SiZr2TiO8 (C2/m)

SiZr2TiO8 was built from HfZr2TiO8 (C2/m; itself made from TiO2 by substitution) by replacing Hf by Si.

We optimised the atoms and lattice with plane-wave PBEsol in Quantum ESPRESSO, keeping the symmetry. We then ran r2SCAN (VASP) on the result. For comparison we relaxed it with the machine-learned potential MACE-MPA-0.

Computing times, on virtual CPUs of a shared server
Method | k-points | One run
PBEsol (Quantum ESPRESSO) | 6×6×7 | 2.5 min on 8 CPUs
r2SCAN (VASP) | 6×6×7 | not given
MACE-MPA-0 | n/a | under 1 s on 1 CPU
One run is the wall time to compute the 12-atom cell from scratch, at fixed geometry with those k-points, plus any analysis of its bands, orbitals and charges, which differs between methods.

A machine-learned potential finds that this structure, once disturbed, distorts and gains at least 48 meV per atom.

data_SiZr2TiO8
_symmetry_space_group_name_H-M 'C2/m'
_symmetry_Int_Tables_number 12
_cell_length_a 9.201
_cell_length_b 6.1
_cell_length_c 4.643
_cell_angle_alpha 90
_cell_angle_beta 90.71
_cell_angle_gamma 90
loop_
_atom_site_label
_atom_site_fract_x
_atom_site_fract_y
_atom_site_fract_z
O1 0.0915 0.2704 0.3225
O2 0.3574 0 0.2235
O3 0.1397 0 0.8071
Ti1 0 0 0.5
Zr1 0.25 0.25 0
Si1 0 0.5 0.5

Zr has 6 O at 2.03 to 2.11 Å; Ti has 6 O at 1.91 to 2.03 Å; Si has 6 O at 1.82 to 1.84 Å.

At 0 K, MACE-MPA-0 finds it unstable, with imaginary vibration at the zone centre (down to 138i cm⁻¹).

Property | PBEsol | MACE-MPA-0 | r2SCAN
Band gap (eV) | 1.52 | n/a | 1.93
Formation energy (eV/atom) | −3.105 | −3.125 | n/a
Volume per atom (Å³) | 10.86 | 11.23 | n/a
Bulk modulus (GPa) | n/a | 212 | n/a
Harmonic-mean electron mass (m_e) | 0.993 | n/a | 1.084
Harmonic-mean hole mass (m_e) | 1.99 | n/a | 1.99

In PBEsol the gap is direct; the valence edge is mainly O p; the conduction edge is mainly Ti d.